Relaxed structures: Sr6AlGaO2

The Al and Ga atoms of Sr6AlGaO2 were arranged in different patterns on the sites that they share. All patterns used one cell of 20 atoms with 4 of these sites, and the atoms and the lattice relaxed.

Sr6AlGaO2 (I4/mmm), relaxed in PBEsol (our DFT code):
{"group": "I4/mmm", "cell": {"a": 7.206, "c": 10.155}, "sites": [["Al", "2a", 0, 0, 0], ["Ga", "2b", 0, 0, 0.5], ["O", "4d", 0, 0.5, 0.25], ["Sr", "4c", 0, 0.5, 0], ["Sr", "8f", 0.25, 0.25, 0.25]]}

Sr6AlGaO2 (I4/mmm), relaxed in BEEF-vdW (VASP):
{"group": "I4/mmm", "cell": {"a": 7.351, "c": 10.371}, "sites": [["Al", "2a", 0, 0, 0], ["Ga", "2b", 0, 0, 0.5], ["O", "4d", 0, 0.5, 0.25], ["Sr", "4c", 0, 0.5, 0], ["Sr", "8f", 0.25, 0.25, 0.25]]}

Sr6AlGaO2 (I4/mmm), relaxed in r2SCAN (our DFT code):
{"group": "I4/mmm", "cell": {"a": 7.277, "c": 10.286}, "sites": [["Al", "2a", 0, 0, 0], ["Ga", "2b", 0, 0, 0.5], ["O", "4d", 0, 0.5, 0.25], ["Sr", "4c", 0, 0.5, 0], ["Sr", "8f", 0.25, 0.25, 0.25]]}

Sr6AlGaO2 (P4/mmm), P4/mmm order with 67% unlike pairs, relaxed in PBEsol (our DFT code):
{"group": "P4/mmm", "cell": {"a": 7.205, "c": 5.077}, "sites": [["Al", "1a", 0, 0, 0], ["Ga", "1c", 0.5, 0.5, 0], ["O", "2e", 0, 0.5, 0.5], ["Sr", "2f", 0, 0.5, 0], ["Sr", "4k", 0.2511, 0.2511, 0.5]]}

Sr6AlGaO2 (P4/mmm), P4/mmm order with 67% unlike pairs, relaxed in BEEF-vdW (VASP):
{"group": "P4/mmm", "cell": {"a": 7.351, "c": 5.186}, "sites": [["Al", "1a", 0, 0, 0], ["Ga", "1c", 0.5, 0.5, 0], ["O", "2e", 0, 0.5, 0.5], ["Sr", "2f", 0, 0.5, 0], ["Sr", "4k", 0.2498, 0.2498, 0.5]]}

Sr6AlGaO2 (P4/mmm), P4/mmm order with 67% unlike pairs, relaxed in r2SCAN (our DFT code):
{"group": "P4/mmm", "cell": {"a": 7.278, "c": 5.141}, "sites": [["Al", "1a", 0, 0, 0], ["Ga", "1c", 0.5, 0.5, 0], ["O", "2e", 0, 0.5, 0.5], ["Sr", "2f", 0, 0.5, 0], ["Sr", "4k", 0.2511, 0.2511, 0.5]]}

Sr6AlGaO2 (P4/mmm), P4/mmm order with 33% unlike pairs, relaxed in PBEsol (our DFT code):
{"group": "P4/mmm", "cell": {"a": 5.095, "c": 10.154}, "sites": [["Al", "1a", 0, 0, 0], ["Ga", "1b", 0, 0, 0.5], ["O", "2h", 0.5, 0.5, 0.2514], ["Sr", "1c", 0.5, 0.5, 0], ["Sr", "1d", 0.5, 0.5, 0.5], ["Sr", "4i", 0, 0.5, 0.2522]]}

Sr6AlGaO2 (P4/mmm), P4/mmm order with 33% unlike pairs, relaxed in BEEF-vdW (VASP):
{"group": "P4/mmm", "cell": {"a": 5.198, "c": 10.375}, "sites": [["Al", "1a", 0, 0, 0], ["Ga", "1b", 0, 0, 0.5], ["O", "2h", 0.5, 0.5, 0.2512], ["Sr", "1c", 0.5, 0.5, 0], ["Sr", "1d", 0.5, 0.5, 0.5], ["Sr", "4i", 0, 0.5, 0.2494]]}

Sr6AlGaO2 (P4/mmm), P4/mmm order with 33% unlike pairs, relaxed in r2SCAN (our DFT code):
{"group": "P4/mmm", "cell": {"a": 5.145, "c": 10.285}, "sites": [["Al", "1a", 0, 0, 0], ["Ga", "1b", 0, 0, 0.5], ["O", "2h", 0.5, 0.5, 0.2517], ["Sr", "1c", 0.5, 0.5, 0], ["Sr", "1d", 0.5, 0.5, 0.5], ["Sr", "4i", 0, 0.5, 0.2524]]}
